Relaxed structures: Mg3Zn3GeO8

In Mg3Zn3GeO8, every O atom was replaced by S or Se. Each began in the structure of Mg3Zn3GeO8, and the atoms and the lattice relaxed within its symmetry.

Mg3Zn3GeS8 (C2/m), unstable to distortion according to a learned potential, relaxed in PBEsol (our DFT code):
{"group": "C2/m", "cell": {"a": 10.15, "b": 10.173, "c": 7.153, "beta": 134.58}, "sites": [["Ge", "2a", 0, 0, 0], ["Mg", "2d", 0, 0.5, 0.5], ["Mg", "4f", 0.25, 0.25, 0.5], ["S", "4g", 0, 0.2372, 0], ["S", "4h", 0, 0.2472, 0.5], ["S", "4i", 0.2325, 0, 0.9919], ["S", "4i", 0.2353, 0, 0.476], ["Zn", "2c", 0, 0, 0.5], ["Zn", "4e", 0.25, 0.25, 0]]}

Mg3Zn3GeS8 (C2/m), unstable to distortion according to a learned potential, relaxed in LDA (CP2K):
{"group": "C2/m", "cell": {"a": 10.098, "b": 10.11, "c": 7.108, "beta": 134.57}, "sites": [["Ge", "2a", 0, 0, 0], ["Mg", "2d", 0, 0.5, 0.5], ["Mg", "4f", 0.25, 0.25, 0.5], ["S", "4g", 0, 0.2372, 0], ["S", "4h", 0, 0.2462, 0.5], ["S", "4i", 0.2312, 0, 0.9891], ["S", "4i", 0.2345, 0, 0.4749], ["Zn", "2c", 0, 0, 0.5], ["Zn", "4e", 0.25, 0.25, 0]]}

Mg3Zn3GeSe8 (C2/m), unstable to distortion according to a learned potential, relaxed in PBEsol (our DFT code):
{"group": "C2/m", "cell": {"a": 10.676, "b": 10.686, "c": 7.517, "beta": 134.6}, "sites": [["Ge", "2a", 0, 0, 0], ["Mg", "2d", 0, 0.5, 0.5], ["Mg", "4f", 0.25, 0.25, 0.5], ["Se", "4g", 0, 0.2407, 0], ["Se", "4h", 0, 0.2462, 0.5], ["Se", "4i", 0.2344, 0, 0.9904], ["Se", "4i", 0.239, 0, 0.4827], ["Zn", "2c", 0, 0, 0.5], ["Zn", "4e", 0.25, 0.25, 0]]}

Mg3Zn3GeSe8 (C2/m), unstable to distortion according to a learned potential, relaxed in LDA (CP2K):
{"group": "C2/m", "cell": {"a": 10.633, "b": 10.635, "c": 7.479, "beta": 134.62}, "sites": [["Ge", "2a", 0, 0, 0], ["Mg", "2d", 0, 0.5, 0.5], ["Mg", "4f", 0.25, 0.25, 0.5], ["Se", "4g", 0, 0.2407, 0], ["Se", "4h", 0, 0.2453, 0.5], ["Se", "4i", 0.2337, 0, 0.9884], ["Se", "4i", 0.2381, 0, 0.4809], ["Zn", "2c", 0, 0, 0.5], ["Zn", "4e", 0.25, 0.25, 0]]}
